Relaxed structures: NaRuBi2O6

One point defect at a time was put into NaRuBi2O6: Bi vacancy (site 1 of 2); Ru-on-Bi antisite (site 1 of 2); Na interstitial. The perfect cell has 30 atoms. Its lattice was held, and the atoms relaxed.

A neutral Bi vacancy (site 1 of 2) in NaRuBi2O6 (R3), 30-atom cell, relaxed in r2SCAN:
29
Lattice="-5.6746 0 0 -2.8373 -4.9143 0 0 0 14.5401" pbc="T T T"
O -2.204 -3.016 0.875
O -4.347 -1.497 0.875
O -1.96 -0.401 0.875
Bi -5.675 -3.276 1.493
Ru -2.837 -1.638 2.084
O -3.912 -2.955 3.083
O -1.16 -1.91 3.083
O -3.441 -0.049 3.083
Bi 0 0 3.882
Na -5.675 -3.276 4.783
O -4.352 -4.877 5.72
O -7.722 -3.621 5.72
O -4.949 -1.33 5.72
Bi -2.837 -1.638 6.565
Ru 0 0 6.992
O -3.469 -3.364 7.992
O -1.027 -1.322 7.992
O -4.016 -0.228 7.992
Bi -5.675 -3.276 9.06
Na -2.837 -1.638 9.858
O -5.086 -4.628 10.784
O -7.139 -3.11 10.784
O -4.798 -2.091 10.784
Ru -5.675 -3.276 11.965
O -6.547 -4.541 13.063
O -4.143 -3.4 13.063
O -6.333 -1.888 13.063
Bi -2.837 -1.638 13.515
Na 0 0 14.183

A neutral Bi vacancy (site 1 of 2) in NaRuBi2O6 (R3), 30-atom cell, relaxed in PBEsol:
29
Lattice="-5.6685 0 0 -2.8342 -4.909 0 0 0 14.5668" pbc="T T T"
O -2.202 -3.012 0.891
O -4.342 -1.496 0.891
O -1.959 -0.401 0.891
Bi -5.668 -3.273 1.507
Ru -2.834 -1.636 2.092
O -3.9 -2.946 3.091
O -1.167 -1.905 3.091
O -3.435 -0.059 3.091
Bi 0 0 3.884
Na -5.668 -3.273 4.812
O -4.342 -4.882 5.731
O -7.726 -3.616 5.731
O -4.937 -1.319 5.731
Bi -2.834 -1.636 6.583
Ru 0 0 6.997
O -3.469 -3.376 8
O -1.01 -1.317 8
O -4.023 -0.217 8
Bi -5.668 -3.273 9.068
Na -2.834 -1.636 9.903
O -5.065 -4.617 10.797
O -7.134 -3.123 10.797
O -4.806 -2.078 10.797
Ru -5.668 -3.273 11.974
O -6.533 -4.543 13.072
O -4.137 -3.386 13.072
O -6.336 -1.889 13.072
Bi -2.834 -1.636 13.554
Na 0 0 14.201

A neutral Ru-on-Bi antisite (site 1 of 2) in NaRuBi2O6 (R3), 30-atom cell, relaxed in r2SCAN:
30
Lattice="-5.6746 0 0 -2.8373 -4.9143 0 0 0 14.5401" pbc="T T T"
Na 0 0 -0.001
O -2.131 -2.981 0.855
O -4.354 -1.578 0.855
O -2.027 -0.355 0.855
Bi -5.675 -3.276 1.645
Ru -2.837 -1.638 2.124
O -3.892 -2.976 3.132
O -1.151 -1.883 3.132
O -3.468 -0.056 3.132
Bi 0 0 3.944
Na -5.675 -3.276 4.815
O -4.357 -4.841 5.762
O -7.689 -3.635 5.762
O -4.978 -1.353 5.762
Bi -2.837 -1.638 6.533
Ru 0 0 6.998
O -3.543 -3.298 7.991
O -1.047 -1.42 7.991
O -3.922 -0.197 7.991
Bi -5.675 -3.276 8.762
Na -2.837 -1.638 9.875
O -4.612 -4.597 10.772
O -7.35 -3.536 10.772
O -5.062 -1.696 10.772
Ru 0 0 11.667
Ru -5.675 -3.276 11.819
O -6.83 -4.645 12.817
O -3.911 -3.592 12.817
O -6.283 -1.591 12.817
Bi -2.837 -1.638 13.613

A neutral Ru-on-Bi antisite (site 1 of 2) in NaRuBi2O6 (R3), 30-atom cell, relaxed in PBEsol:
30
Lattice="-5.6685 0 0 -2.8342 -4.909 0 0 0 14.5668" pbc="T T T"
Na 0 0 0.01
O -2.124 -2.97 0.852
O -4.344 -1.585 0.852
O -2.035 -0.355 0.852
Bi -5.668 -3.273 1.655
Ru -2.834 -1.636 2.116
O -3.872 -2.969 3.129
O -1.161 -1.869 3.129
O -3.47 -0.071 3.129
Bi 0 0 3.953
Na -5.668 -3.273 4.843
O -4.349 -4.844 5.784
O -7.689 -3.63 5.784
O -4.967 -1.344 5.784
Bi -2.834 -1.636 6.56
Ru 0 0 7.015
O -3.534 -3.317 8.014
O -1.029 -1.402 8.014
O -3.94 -0.19 8.014
Bi -5.668 -3.273 8.787
Na -2.834 -1.636 9.911
O -4.597 -4.595 10.798
O -7.349 -3.54 10.798
O -5.06 -1.684 10.798
Ru 0 0 11.684
Ru -5.668 -3.273 11.825
O -6.819 -4.643 12.814
O -3.907 -3.584 12.814
O -6.28 -1.591 12.814
Bi -2.834 -1.636 13.627

A neutral Na interstitial in NaRuBi2O6 (R3), 30-atom cell, relaxed in r2SCAN:
31
Lattice="-5.6746 0 0 -2.8373 -4.9143 0 0 0 14.5401" pbc="T T T"
O -2.095 -2.971 0.717
O -4.363 -1.614 0.717
O -2.054 -0.329 0.717
Bi -5.675 -3.276 1.553
Ru -2.837 -1.638 1.92
O -3.869 -3.021 3.015
O -1.123 -1.84 3.015
O -3.52 -0.053 3.015
Bi 0 0 3.926
Na -2.837 -1.638 4.45
Na -5.675 -3.276 4.888
O -2.103 -3.537 5.774
O -4.849 -1.324 5.774
O -1.56 -0.053 5.774
Bi -2.837 -1.638 7.026
Ru 0 0 7.026
O -3.448 -3.399 8.198
O -1.007 -1.287 8.198
O -4.057 -0.229 8.198
Bi -5.675 -3.276 8.939
Na -2.837 -1.638 9.915
O -5.029 -4.65 10.687
O -7.187 -3.148 10.687
O -4.807 -2.03 10.687
Bi 0 0 11.362
Ru -5.675 -3.276 11.937
O -6.781 -4.587 12.884
O -3.986 -3.579 12.884
O -6.256 -1.662 12.884
Bi -2.837 -1.638 13.485
Na 0 0 14.5

A neutral Na interstitial in NaRuBi2O6 (R3), 30-atom cell, relaxed in PBEsol:
31
Lattice="-5.6685 0 0 -2.8342 -4.909 0 0 0 14.5668" pbc="T T T"
O -2.088 -2.959 0.714
O -4.353 -1.621 0.714
O -2.062 -0.328 0.714
Bi -5.668 -3.273 1.553
Ru -2.834 -1.636 1.914
O -3.847 -3.013 3.002
O -1.136 -1.825 3.002
O -3.52 -0.071 3.002
Bi 0 0 3.924
Na -2.834 -1.636 4.457
Na -5.668 -3.273 4.936
O -2.12 -3.531 5.787
O -4.832 -1.307 5.787
O -1.55 -0.071 5.787
Bi -2.834 -1.636 7.043
Ru 0 0 7.033
O -3.461 -3.419 8.2
O -0.977 -1.288 8.2
O -4.065 -0.202 8.2
Bi -5.668 -3.273 8.959
Na -2.834 -1.636 9.946
O -5.024 -4.645 10.721
O -7.179 -3.144 10.721
O -4.802 -2.029 10.721
Bi 0 0 11.394
Ru -5.668 -3.273 11.96
O -6.767 -4.575 12.91
O -3.992 -3.573 12.91
O -6.247 -1.67 12.91
Bi -2.834 -1.636 13.498
Na 0 0 14.543
